Relaxed structures: CrIr3

In CrIr3, every Ir atom was replaced by Co, Cu or Ru. Each began in the structure of CrIr3, and the atoms and the lattice relaxed within its symmetry.

CrIr3 (Pm-3m), spin-polarized, relaxed in r2SCAN (VASP):
{"group": "Pm-3m", "cell": {"a": 3.812}, "sites": [["Cr", "1a", 0, 0, 0], ["Ir", "3c", 0, 0.5, 0.5]]}

CrIr3 (Pm-3m), spin-polarized, relaxed in WC (GPAW):
{"group": "Pm-3m", "cell": {"a": 3.786}, "sites": [["Cr", "1a", 0, 0, 0], ["Ir", "3c", 0, 0.5, 0.5]]}

CrIr3 (Pm-3m), spin-polarized, relaxed in BEEF-vdW (VASP):
{"group": "Pm-3m", "cell": {"a": 3.83}, "sites": [["Cr", "1a", 0, 0, 0], ["Ir", "3c", 0, 0.5, 0.5]]}

CrIr3 (Pm-3m), spin-polarized, relaxed in LAK (VASP):
{"group": "Pm-3m", "cell": {"a": 3.846}, "sites": [["Cr", "1a", 0, 0, 0], ["Ir", "3c", 0, 0.5, 0.5]]}

CrCo3 (Pm-3m), relaxed in r2SCAN (VASP):
{"group": "Pm-3m", "cell": {"a": 3.44}, "sites": [["Co", "3c", 0, 0.5, 0.5], ["Cr", "1a", 0, 0, 0]]}

CrCo3 (Pm-3m), relaxed in BEEF-vdW (VASP):
{"group": "Pm-3m", "cell": {"a": 3.487}, "sites": [["Co", "3c", 0, 0.5, 0.5], ["Cr", "1a", 0, 0, 0]]}

CrCo3 (Pm-3m), relaxed in LAK (VASP):
{"group": "Pm-3m", "cell": {"a": 3.493}, "sites": [["Co", "3c", 0, 0.5, 0.5], ["Cr", "1a", 0, 0, 0]]}

CrCu3 (Pm-3m), spin-polarized, not the ground state, relaxed in PBEsol (VASP):
{"group": "Pm-3m", "cell": {"a": 3.659}, "sites": [["Cr", "1a", 0, 0, 0], ["Cu", "3c", 0, 0.5, 0.5]]}

CrCu3 (Pm-3m), spin-polarized, not the ground state, relaxed in WC (GPAW):
{"group": "Pm-3m", "cell": {"a": 3.668}, "sites": [["Cr", "1a", 0, 0, 0], ["Cu", "3c", 0, 0.5, 0.5]]}

CrCu3 (Pm-3m), spin-polarized, not the ground state, relaxed in BEEF-vdW (VASP):
{"group": "Pm-3m", "cell": {"a": 3.768}, "sites": [["Cr", "1a", 0, 0, 0], ["Cu", "3c", 0, 0.5, 0.5]]}

CrCu3 (Pm-3m), spin-polarized, not the ground state, relaxed in LAK (VASP):
{"group": "Pm-3m", "cell": {"a": 3.754}, "sites": [["Cr", "1a", 0, 0, 0], ["Cu", "3c", 0, 0.5, 0.5]]}

CrCu3 (Pm-3m), held on the lattice of CrIr3, spin-polarized, relaxed in r2SCAN (VASP):
{"group": "Pm-3m", "cell": {"a": 3.812}, "sites": [["Cr", "1a", 0, 0, 0], ["Cu", "3c", 0, 0.5, 0.5]]}

CrCu3 (Pm-3m), held on the lattice of CrIr3, spin-polarized, relaxed in PBEsol (VASP):
{"group": "Pm-3m", "cell": {"a": 3.779}, "sites": [["Cr", "1a", 0, 0, 0], ["Cu", "3c", 0, 0.5, 0.5]]}

CrCu3 (Pm-3m), held on the lattice of CrIr3, spin-polarized, relaxed in BEEF-vdW (VASP):
{"group": "Pm-3m", "cell": {"a": 3.83}, "sites": [["Cr", "1a", 0, 0, 0], ["Cu", "3c", 0, 0.5, 0.5]]}

CrCu3 (Pm-3m), held on the lattice of CrIr3, spin-polarized, relaxed in LAK (VASP):
{"group": "Pm-3m", "cell": {"a": 3.846}, "sites": [["Cr", "1a", 0, 0, 0], ["Cu", "3c", 0, 0.5, 0.5]]}
